Relaxed structures: TaSn4Se10

In TaSn4Se10, one Se atom in 30 (site 2 of 5) was replaced by Cl, As or Te. All runs used one cell of 45 atoms, in which the atoms and the lattice relaxed.

TaSn4Se10 (P-3m1), relaxed in r2SCAN+rVV10:
{"group": "P-3m1", "cell": {"a": 3.761, "c": 31.225}, "sites": [["Se", "2d", "1/3", "2/3", 0.1452], ["Se", "2d", "1/3", "2/3", 0.3477], ["Se", "2d", "1/3", "2/3", 0.55], ["Se", "2d", "1/3", "2/3", 0.7524], ["Se", "2d", "1/3", "2/3", 0.9515], ["Sn", "2c", 0, 0, 0.1965], ["Sn", "2c", 0, 0, 0.3988], ["Ta", "1a", 0, 0, 0]]}

Cl substituting for Se (site 2 of 5) in TaSn4Se10 (P-3m1), 1 in 30, relaxed in r2SCAN+D3(BJ):
{"group": "P31m", "cell": {"a": 6.515, "c": 31.22}, "sites": [["Cl", "1a", 0, 0, 0.3484], ["Se", "1a", 0, 0, 0.1449], ["Se", "1a", 0, 0, 0.5506], ["Se", "1a", 0, 0, 0.7524], ["Se", "1a", 0, 0, 0.9514], ["Se", "2b", "1/3", "2/3", 0.145], ["Se", "2b", "1/3", "2/3", 0.3462], ["Se", "2b", "1/3", "2/3", 0.5504], ["Se", "2b", "1/3", "2/3", 0.7524], ["Se", "2b", "1/3", "2/3", 0.9513], ["Se", "3c", 0, 0.3243, 0.4501], ["Se", "3c", 0, 0.3328, 0.2472], ["Se", "3c", 0, 0.3333, 0.0482], ["Se", "3c", 0, 0.3333, 0.8546], ["Se", "3c", 0, 0.3335, 0.6527], ["Sn", "3c", 0, 0.6526, 0.4], ["Sn", "3c", 0, 0.6666, 0.6017], ["Sn", "3c", 0, 0.6667, 0.8035], ["Sn", "3c", 0, 0.6667, 0.1961], ["Ta", "3c", 0, 0.6666, 0.9998]]}

Cl substituting for Se (site 2 of 5) in TaSn4Se10 (P-3m1), 1 in 30, relaxed in rVV10:
{"group": "P31m", "cell": {"a": 6.668, "c": 30.774}, "sites": [["Cl", "1a", 0, 0, 0.3462], ["Se", "1a", 0, 0, 0.1438], ["Se", "1a", 0, 0, 0.5482], ["Se", "1a", 0, 0, 0.7494], ["Se", "1a", 0, 0, 0.9503], ["Se", "2b", "1/3", "2/3", 0.1439], ["Se", "2b", "1/3", "2/3", 0.3439], ["Se", "2b", "1/3", "2/3", 0.5477], ["Se", "2b", "1/3", "2/3", 0.7495], ["Se", "2b", "1/3", "2/3", 0.9503], ["Se", "3c", 0, 0.3245, 0.4524], ["Se", "3c", 0, 0.3326, 0.2505], ["Se", "3c", 0, 0.3333, 0.0494], ["Se", "3c", 0, 0.3333, 0.8559], ["Se", "3c", 0, 0.3336, 0.6546], ["Sn", "3c", 0, 0.6527, 0.4002], ["Sn", "3c", 0, 0.6665, 0.6013], ["Sn", "3c", 0, 0.6665, 0.1972], ["Sn", "3c", 0, 0.6666, 0.8026], ["Ta", "3c", 0, 0.6664, 0.9998]]}

Cl substituting for Se (site 2 of 5) in TaSn4Se10 (P-3m1), 1 in 30, relaxed in r2SCAN+rVV10:
{"group": "P31m", "cell": {"a": 6.518, "c": 31.257}, "sites": [["Cl", "1a", 0, 0, 0.3483], ["Se", "1a", 0, 0, 0.1448], ["Se", "1a", 0, 0, 0.5506], ["Se", "1a", 0, 0, 0.7526], ["Se", "1a", 0, 0, 0.9514], ["Se", "2b", "1/3", "2/3", 0.1449], ["Se", "2b", "1/3", "2/3", 0.3461], ["Se", "2b", "1/3", "2/3", 0.5503], ["Se", "2b", "1/3", "2/3", 0.7526], ["Se", "2b", "1/3", "2/3", 0.9514], ["Se", "3c", 0, 0.3243, 0.4499], ["Se", "3c", 0, 0.3328, 0.2472], ["Se", "3c", 0, 0.3333, 0.0482], ["Se", "3c", 0, 0.3333, 0.8548], ["Se", "3c", 0, 0.3335, 0.6527], ["Sn", "3c", 0, 0.6527, 0.3998], ["Sn", "3c", 0, 0.6666, 0.6017], ["Sn", "3c", 0, 0.6667, 0.8037], ["Sn", "3c", 0, 0.6667, 0.196], ["Ta", "3c", 0, 0.6666, 0.9998]]}

Cl substituting for Se (site 2 of 5) in TaSn4Se10 (P-3m1), 1 in 30, relaxed in HSE06+D3(BJ):
{"group": "P31m", "cell": {"a": 6.425, "c": 30.007}, "sites": [["Cl", "1a", 0, 0, 0.3467], ["Se", "1a", 0, 0, 0.1422], ["Se", "1a", 0, 0, 0.5492], ["Se", "1a", 0, 0, 0.751], ["Se", "1a", 0, 0, 0.9489], ["Se", "2b", "1/3", "2/3", 0.1423], ["Se", "2b", "1/3", "2/3", 0.3444], ["Se", "2b", "1/3", "2/3", 0.5488], ["Se", "2b", "1/3", "2/3", 0.751], ["Se", "2b", "1/3", "2/3", 0.9488], ["Se", "3c", 0, 0.3241, 0.4521], ["Se", "3c", 0, 0.3327, 0.2483], ["Se", "3c", 0, 0.333, 0.0504], ["Se", "3c", 0, 0.3333, 0.8569], ["Se", "3c", 0, 0.3335, 0.655], ["Sn", "3c", 0, 0.6527, 0.4001], ["Sn", "3c", 0, 0.6664, 0.6021], ["Sn", "3c", 0, 0.6666, 0.804], ["Sn", "3c", 0, 0.6667, 0.1952], ["Ta", "3c", 0, 0.6659, 0.9996]]}

As substituting for Se (site 2 of 5) in TaSn4Se10 (P-3m1), 1 in 30, relaxed in r2SCAN+D3(BJ):
{"group": "P31m", "cell": {"a": 6.501, "c": 31.218}, "sites": [["As", "1a", 0, 0, 0.3462], ["Se", "1a", 0, 0, 0.1451], ["Se", "1a", 0, 0, 0.5504], ["Se", "1a", 0, 0, 0.7523], ["Se", "1a", 0, 0, 0.9513], ["Se", "2b", "1/3", "2/3", 0.1451], ["Se", "2b", "1/3", "2/3", 0.3468], ["Se", "2b", "1/3", "2/3", 0.5505], ["Se", "2b", "1/3", "2/3", 0.7523], ["Se", "2b", "1/3", "2/3", 0.9513], ["Se", "3c", 0, 0.3331, 0.6528], ["Se", "3c", 0, 0.3333, 0.0484], ["Se", "3c", 0, 0.3333, 0.8546], ["Se", "3c", 0, 0.3334, 0.2475], ["Se", "3c", 0, 0.3423, 0.4509], ["Sn", "3c", 0, 0.6666, 0.1965], ["Sn", "3c", 0, 0.6666, 0.6015], ["Sn", "3c", 0, 0.6667, 0.8033], ["Sn", "3c", 0, 0.6728, 0.3989], ["Ta", "3c", 0, 0.6667, 0.9999]]}

As substituting for Se (site 2 of 5) in TaSn4Se10 (P-3m1), 1 in 30, relaxed in rVV10:
{"group": "P31m", "cell": {"a": 6.661, "c": 30.698}, "sites": [["As", "1a", 0, 0, 0.3438], ["Se", "1a", 0, 0, 0.1447], ["Se", "1a", 0, 0, 0.5469], ["Se", "1a", 0, 0, 0.7491], ["Se", "1a", 0, 0, 0.9507], ["Se", "2b", "1/3", "2/3", 0.1447], ["Se", "2b", "1/3", "2/3", 0.3443], ["Se", "2b", "1/3", "2/3", 0.5472], ["Se", "2b", "1/3", "2/3", 0.7491], ["Se", "2b", "1/3", "2/3", 0.9505], ["Se", "3c", 0, 0.3328, 0.6539], ["Se", "3c", 0, 0.333, 0.2516], ["Se", "3c", 0, 0.3332, 0.0501], ["Se", "3c", 0, 0.3333, 0.8558], ["Se", "3c", 0, 0.3426, 0.4529], ["Sn", "3c", 0, 0.6666, 0.6004], ["Sn", "3c", 0, 0.6667, 0.8022], ["Sn", "3c", 0, 0.6669, 0.1983], ["Sn", "3c", 0, 0.6716, 0.3987], ["Ta", "3c", 0, 0.6661, 0.0004]]}

As substituting for Se (site 2 of 5) in TaSn4Se10 (P-3m1), 1 in 30, relaxed in r2SCAN+rVV10:
{"group": "P31m", "cell": {"a": 6.504, "c": 31.252}, "sites": [["As", "1a", 0, 0, 0.346], ["Se", "1a", 0, 0, 0.1451], ["Se", "1a", 0, 0, 0.5502], ["Se", "1a", 0, 0, 0.7524], ["Se", "1a", 0, 0, 0.9515], ["Se", "2b", "1/3", "2/3", 0.145], ["Se", "2b", "1/3", "2/3", 0.3466], ["Se", "2b", "1/3", "2/3", 0.5504], ["Se", "2b", "1/3", "2/3", 0.7524], ["Se", "2b", "1/3", "2/3", 0.9515], ["Se", "3c", 0, 0.333, 0.6526], ["Se", "3c", 0, 0.3333, 0.0485], ["Se", "3c", 0, 0.3333, 0.8547], ["Se", "3c", 0, 0.3335, 0.2475], ["Se", "3c", 0, 0.3423, 0.4508], ["Sn", "3c", 0, 0.6666, 0.1965], ["Sn", "3c", 0, 0.6666, 0.6013], ["Sn", "3c", 0, 0.6667, 0.8034], ["Sn", "3c", 0, 0.6727, 0.3988], ["Ta", "3c", 0, 0.6668, 0]]}

As substituting for Se (site 2 of 5) in TaSn4Se10 (P-3m1), 1 in 30, relaxed in HSE06+D3(BJ):
{"group": "P31m", "cell": {"a": 6.413, "c": 29.939}, "sites": [["As", "1a", 0, 0, 0.3433], ["Se", "1a", 0, 0, 0.1432], ["Se", "1a", 0, 0, 0.5481], ["Se", "1a", 0, 0, 0.7507], ["Se", "1a", 0, 0, 0.9492], ["Se", "2b", "1/3", "2/3", 0.1431], ["Se", "2b", "1/3", "2/3", 0.3443], ["Se", "2b", "1/3", "2/3", 0.5484], ["Se", "2b", "1/3", "2/3", 0.7507], ["Se", "2b", "1/3", "2/3", 0.9492], ["Se", "3c", 0, 0.333, 0.6546], ["Se", "3c", 0, 0.3334, 0.0512], ["Se", "3c", 0, 0.3334, 0.8569], ["Se", "3c", 0, 0.3334, 0.2496], ["Se", "3c", 0, 0.3422, 0.4524], ["Sn", "3c", 0, 0.6666, 0.1966], ["Sn", "3c", 0, 0.6667, 0.6012], ["Sn", "3c", 0, 0.6667, 0.8036], ["Sn", "3c", 0, 0.6731, 0.3984], ["Ta", "3c", 0, 0.6668, 0.0002]]}

Te substituting for Se (site 2 of 5) in TaSn4Se10 (P-3m1), 1 in 30, relaxed in r2SCAN+D3(BJ):
{"group": "P31m", "cell": {"a": 6.53, "c": 31.302}, "sites": [["Se", "1a", 0, 0, 0.1436], ["Se", "1a", 0, 0, 0.5517], ["Se", "1a", 0, 0, 0.7527], ["Se", "1a", 0, 0, 0.9507], ["Se", "2b", "1/3", "2/3", 0.1434], ["Se", "2b", "1/3", "2/3", 0.3506], ["Se", "2b", "1/3", "2/3", 0.5517], ["Se", "2b", "1/3", "2/3", 0.7527], ["Se", "2b", "1/3", "2/3", 0.9507], ["Se", "3c", 0, 0.3318, 0.4526], ["Se", "3c", 0, 0.3333, 0.6534], ["Se", "3c", 0, 0.3333, 0.047], ["Se", "3c", 0, 0.3333, 0.8544], ["Se", "3c", 0, 0.3347, 0.2452], ["Sn", "3c", 0, 0.6619, 0.4016], ["Sn", "3c", 0, 0.6666, 0.1944], ["Sn", "3c", 0, 0.6666, 0.6025], ["Sn", "3c", 0, 0.6667, 0.8035], ["Ta", "3c", 0, 0.6667, 0.9989], ["Te", "1a", 0, 0, 0.343]]}

Te substituting for Se (site 2 of 5) in TaSn4Se10 (P-3m1), 1 in 30, relaxed in rVV10:
{"group": "P31m", "cell": {"a": 6.686, "c": 30.82}, "sites": [["Se", "1a", 0, 0, 0.1427], ["Se", "1a", 0, 0, 0.5492], ["Se", "1a", 0, 0, 0.7495], ["Se", "1a", 0, 0, 0.9496], ["Se", "2b", "1/3", "2/3", 0.1423], ["Se", "2b", "1/3", "2/3", 0.3485], ["Se", "2b", "1/3", "2/3", 0.5491], ["Se", "2b", "1/3", "2/3", 0.7496], ["Se", "2b", "1/3", "2/3", 0.9498], ["Se", "3c", 0, 0.3318, 0.4548], ["Se", "3c", 0, 0.3333, 0.6552], ["Se", "3c", 0, 0.3334, 0.8556], ["Se", "3c", 0, 0.3335, 0.0483], ["Se", "3c", 0, 0.3356, 0.2485], ["Sn", "3c", 0, 0.6611, 0.4017], ["Sn", "3c", 0, 0.6665, 0.1955], ["Sn", "3c", 0, 0.6666, 0.6021], ["Sn", "3c", 0, 0.6667, 0.8024], ["Ta", "3c", 0, 0.6674, 0.999], ["Te", "1a", 0, 0, 0.3408]]}

Te substituting for Se (site 2 of 5) in TaSn4Se10 (P-3m1), 1 in 30, relaxed in r2SCAN+rVV10:
{"group": "P31m", "cell": {"a": 6.532, "c": 31.343}, "sites": [["Se", "1a", 0, 0, 0.1435], ["Se", "1a", 0, 0, 0.5517], ["Se", "1a", 0, 0, 0.7528], ["Se", "1a", 0, 0, 0.9508], ["Se", "2b", "1/3", "2/3", 0.1433], ["Se", "2b", "1/3", "2/3", 0.3505], ["Se", "2b", "1/3", "2/3", 0.5516], ["Se", "2b", "1/3", "2/3", 0.7528], ["Se", "2b", "1/3", "2/3", 0.9508], ["Se", "3c", 0, 0.3318, 0.4524], ["Se", "3c", 0, 0.3333, 0.6534], ["Se", "3c", 0, 0.3333, 0.8546], ["Se", "3c", 0, 0.3334, 0.0471], ["Se", "3c", 0, 0.3347, 0.2452], ["Sn", "3c", 0, 0.6618, 0.4015], ["Sn", "3c", 0, 0.6666, 0.1943], ["Sn", "3c", 0, 0.6666, 0.6025], ["Sn", "3c", 0, 0.6667, 0.8036], ["Ta", "3c", 0, 0.6669, 0.9989], ["Te", "1a", 0, 0, 0.3429]]}

Te substituting for Se (site 2 of 5) in TaSn4Se10 (P-3m1), 1 in 30, relaxed in HSE06+D3(BJ):
{"group": "P31m", "cell": {"a": 6.439, "c": 30.027}, "sites": [["Se", "1a", 0, 0, 0.1417], ["Se", "1a", 0, 0, 0.5497], ["Se", "1a", 0, 0, 0.751], ["Se", "1a", 0, 0, 0.9483], ["Se", "2b", "1/3", "2/3", 0.1414], ["Se", "2b", "1/3", "2/3", 0.3481], ["Se", "2b", "1/3", "2/3", 0.5496], ["Se", "2b", "1/3", "2/3", 0.751], ["Se", "2b", "1/3", "2/3", 0.9485], ["Se", "3c", 0, 0.3319, 0.4541], ["Se", "3c", 0, 0.3333, 0.6553], ["Se", "3c", 0, 0.3334, 0.8566], ["Se", "3c", 0, 0.3335, 0.0497], ["Se", "3c", 0, 0.3354, 0.2472], ["Sn", "3c", 0, 0.6618, 0.4012], ["Sn", "3c", 0, 0.6666, 0.6025], ["Sn", "3c", 0, 0.6667, 0.1943], ["Sn", "3c", 0, 0.6667, 0.8038], ["Ta", "3c", 0, 0.6676, 0.999], ["Te", "1a", 0, 0, 0.3407]]}
